Relaxed structures: BiIn2FeO6

In BiIn2FeO6, every In atom was replaced by Ga, Y or Tl. Each began in the structure of BiIn2FeO6, and the atoms and the lattice relaxed within its symmetry.

BiIn2FeO6 (R3), spin-polarized, not the ground state, relaxed in PBEsol:
{"group": "R3", "cell": {"a": 5.522, "c": 14.631}, "sites": [["Bi", "3a", 0, 0, 0.9985], ["Fe", "3a", 0, 0, 0.51], ["In", "3a", 0, 0, 0.2164], ["In", "3a", 0, 0, 0.7239], ["O", "9b", 0.0073, 0.6498, 0.7863], ["O", "9b", 0.0694, 0.3766, 0.278]]}

BiIn2FeO6 (R3), spin-polarized, not the ground state, relaxed in r2SCAN:
{"group": "R3", "cell": {"a": 5.525, "c": 14.675}, "sites": [["Bi", "3a", 0, 0, 0.9973], ["Fe", "3a", 0, 0, 0.5113], ["In", "3a", 0, 0, 0.2152], ["In", "3a", 0, 0, 0.7237], ["O", "9b", 0.0075, 0.6518, 0.7865], ["O", "9b", 0.07, 0.375, 0.2782]]}

BiIn2FeO6 (R3), spin-polarized, not the ground state, relaxed in r2SCAN+rVV10:
{"group": "R3", "cell": {"a": 5.516, "c": 14.585}, "sites": [["Bi", "3a", 0, 0, 0.0031], ["Fe", "3a", 0, 0, 0.4889], ["In", "3a", 0, 0, 0.2759], ["In", "3a", 0, 0, 0.7844], ["O", "9b", 0.0232, 0.6819, 0.547], ["O", "9b", 0.0291, 0.2915, 0.3884]]}

BiIn2FeO6 (R3), spin-polarized, not the ground state, relaxed in r2SCANh:
{"group": "R3", "cell": {"a": 5.507, "c": 14.635}, "sites": [["Bi", "3a", 0, 0, 0.9972], ["Fe", "3a", 0, 0, 0.512], ["In", "3a", 0, 0, 0.215], ["In", "3a", 0, 0, 0.7238], ["O", "9b", 0.0076, 0.6522, 0.7865], ["O", "9b", 0.0703, 0.3748, 0.2781]]}

BiGa2FeO6 (R3), spin-polarized, not the ground state, relaxed in PBEsol:
{"group": "R3", "cell": {"a": 5.276, "c": 13.723}, "sites": [["Bi", "3a", 0, 0, 0.9894], ["Fe", "3a", 0, 0, 0.5085], ["Ga", "3a", 0, 0, 0.2145], ["Ga", "3a", 0, 0, 0.7214], ["O", "9b", 0.0331, 0.6867, 0.7872], ["O", "9b", 0.0982, 0.3575, 0.2821]]}

BiGa2FeO6 (R3), spin-polarized, not the ground state, relaxed in r2SCAN:
{"group": "R3", "cell": {"a": 5.276, "c": 13.735}, "sites": [["Bi", "3a", 0, 0, 0.9892], ["Fe", "3a", 0, 0, 0.5097], ["Ga", "3a", 0, 0, 0.2143], ["Ga", "3a", 0, 0, 0.7212], ["O", "9b", 0.0345, 0.6891, 0.787], ["O", "9b", 0.0994, 0.3562, 0.2821]]}

BiGa2FeO6 (R3), spin-polarized, not the ground state, relaxed in r2SCAN+rVV10:
{"group": "R3", "cell": {"a": 5.265, "c": 13.666}, "sites": [["Bi", "3a", 0, 0, 0.9881], ["Fe", "3a", 0, 0, 0.5091], ["Ga", "3a", 0, 0, 0.2142], ["Ga", "3a", 0, 0, 0.7212], ["O", "9b", 0.0347, 0.6891, 0.7872], ["O", "9b", 0.0999, 0.3561, 0.2825]]}

BiGa2FeO6 (R3), spin-polarized, not the ground state, relaxed in r2SCANh:
{"group": "R3", "cell": {"a": 5.26, "c": 13.693}, "sites": [["Bi", "3a", 0, 0, 0.9892], ["Fe", "3a", 0, 0, 0.5103], ["Ga", "3a", 0, 0, 0.2142], ["Ga", "3a", 0, 0, 0.7213], ["O", "9b", 0.0348, 0.6892, 0.7869], ["O", "9b", 0.1001, 0.3561, 0.282]]}

BiY2FeO6 (R3), spin-polarized, not the ground state, relaxed in PBEsol:
{"group": "R3", "cell": {"a": 5.631, "c": 14.975}, "sites": [["Bi", "3a", 0, 0, 0.0005], ["Fe", "3a", 0, 0, 0.4908], ["O", "9b", 0.0024, 0.6384, 0.2137], ["O", "9b", 0.0089, 0.2838, 0.3892], ["Y", "3a", 0, 0, 0.2755], ["Y", "3a", 0, 0, 0.7828]]}

BiY2FeO6 (R3), spin-polarized, not the ground state, relaxed in r2SCAN:
{"group": "R3", "cell": {"a": 5.647, "c": 15.128}, "sites": [["Bi", "3a", 0, 0, 0.0015], ["Fe", "3a", 0, 0, 0.4897], ["O", "9b", 0.0045, 0.6411, 0.2129], ["O", "9b", 0.0062, 0.2836, 0.3896], ["Y", "3a", 0, 0, 0.2753], ["Y", "3a", 0, 0, 0.7841]]}

BiY2FeO6 (R3), spin-polarized, not the ground state, relaxed in r2SCAN+rVV10:
{"group": "R3", "cell": {"a": 5.641, "c": 15.003}, "sites": [["Bi", "3a", 0, 0, 0.9988], ["Fe", "3a", 0, 0, 0.5104], ["O", "9b", 0.0311, 0.6944, 0.1198], ["O", "9b", 0.0574, 0.384, 0.277], ["Y", "3a", 0, 0, 0.2169], ["Y", "3a", 0, 0, 0.7253]]}

BiY2FeO6 (R3), spin-polarized, not the ground state, relaxed in r2SCANh:
{"group": "R3", "cell": {"a": 5.633, "c": 15.109}, "sites": [["Bi", "3a", 0, 0, 0.0017], ["Fe", "3a", 0, 0, 0.489], ["O", "9b", 0.0048, 0.6414, 0.2128], ["O", "9b", 0.005, 0.283, 0.3899], ["Y", "3a", 0, 0, 0.275], ["Y", "3a", 0, 0, 0.7844]]}

BiTl2FeO6 (R3), spin-polarized, not the ground state, relaxed in PBEsol:
{"group": "R3", "cell": {"a": 5.651, "c": 14.797}, "sites": [["Bi", "3a", 0, 0, 0.996], ["Fe", "3a", 0, 0, 0.4898], ["O", "9b", 0.0036, 0.6314, 0.2167], ["O", "9b", 0.059, 0.3909, 0.0598], ["Tl", "3a", 0, 0, 0.269], ["Tl", "3a", 0, 0, 0.7741]]}

BiTl2FeO6 (R3), spin-polarized, not the ground state, relaxed in r2SCAN:
{"group": "R3", "cell": {"a": 5.663, "c": 14.819}, "sites": [["Bi", "3a", 0, 0, 0.003], ["Fe", "3a", 0, 0, 0.5114], ["O", "9b", 0.0364, 0.7011, 0.1163], ["O", "9b", 0.0584, 0.3907, 0.2738], ["Tl", "3a", 0, 0, 0.2255], ["Tl", "3a", 0, 0, 0.7316]]}

BiTl2FeO6 (R3), spin-polarized, not the ground state, relaxed in r2SCAN+rVV10:
{"group": "R3", "cell": {"a": 5.657, "c": 14.673}, "sites": [["Bi", "3a", 0, 0, 0.0028], ["Fe", "3a", 0, 0, 0.511], ["O", "9b", 0.0368, 0.7024, 0.1157], ["O", "9b", 0.0599, 0.3915, 0.2738], ["Tl", "3a", 0, 0, 0.2269], ["Tl", "3a", 0, 0, 0.7325]]}

BiTl2FeO6 (R3), spin-polarized, not the ground state, relaxed in r2SCANh:
{"group": "R3", "cell": {"a": 5.639, "c": 14.776}, "sites": [["Bi", "3a", 0, 0, 0.0027], ["Fe", "3a", 0, 0, 0.5121], ["O", "9b", 0.0346, 0.7, 0.1163], ["O", "9b", 0.059, 0.3895, 0.2738], ["Tl", "3a", 0, 0, 0.2248], ["Tl", "3a", 0, 0, 0.7317]]}

BiGa2FeO6 (R3), held on the lattice of BiIn2FeO6, spin-polarized, relaxed in HSE06:
{"group": "R3", "cell": {"a": 5.51, "c": 14.69}, "sites": [["Bi", "3a", 0, 0, 0.0005], ["Fe", "3a", 0, 0, 0.5292], ["Ga", "3a", 0, 0, 0.214], ["Ga", "3a", 0, 0, 0.7643], ["O", "9b", 0.0352, 0.6893, 0.781], ["O", "9b", 0.0606, 0.344, 0.2636]]}

BiGa2FeO6 (R3), held on the lattice of BiIn2FeO6, spin-polarized, relaxed in PBEsol:
{"group": "R3", "cell": {"a": 5.522, "c": 14.631}, "sites": [["Bi", "3a", 0, 0, 0.9986], ["Fe", "3a", 0, 0, 0.5322], ["Ga", "3a", 0, 0, 0.2109], ["Ga", "3a", 0, 0, 0.7577], ["O", "9b", 0.0452, 0.6949, 0.7809], ["O", "9b", 0.0691, 0.3451, 0.2665]]}

BiGa2FeO6 (R3), held on the lattice of BiIn2FeO6, spin-polarized, relaxed in r2SCAN:
{"group": "R3", "cell": {"a": 5.525, "c": 14.674}, "sites": [["Bi", "3a", 0, 0, 0.9991], ["Fe", "3a", 0, 0, 0.5304], ["Ga", "3a", 0, 0, 0.2128], ["Ga", "3a", 0, 0, 0.7586], ["O", "9b", 0.0423, 0.6946, 0.781], ["O", "9b", 0.0688, 0.3444, 0.2659]]}

BiGa2FeO6 (R3), held on the lattice of BiIn2FeO6, spin-polarized, relaxed in r2SCAN+rVV10:
{"group": "R3", "cell": {"a": 5.516, "c": 14.584}, "sites": [["Bi", "3a", 0, 0, 0.9989], ["Fe", "3a", 0, 0, 0.5284], ["Ga", "3a", 0, 0, 0.2142], ["Ga", "3a", 0, 0, 0.7487], ["O", "9b", 0.0442, 0.6965, 0.7811], ["O", "9b", 0.0788, 0.3477, 0.2694]]}

BiGa2FeO6 (R3), held on the lattice of BiIn2FeO6, spin-polarized, relaxed in r2SCANh:
{"group": "R3", "cell": {"a": 5.507, "c": 14.635}, "sites": [["Bi", "3a", 0, 0, 0.9993], ["Fe", "3a", 0, 0, 0.5293], ["Ga", "3a", 0, 0, 0.2138], ["Ga", "3a", 0, 0, 0.758], ["O", "9b", 0.04, 0.6933, 0.7811], ["O", "9b", 0.0691, 0.345, 0.266]]}
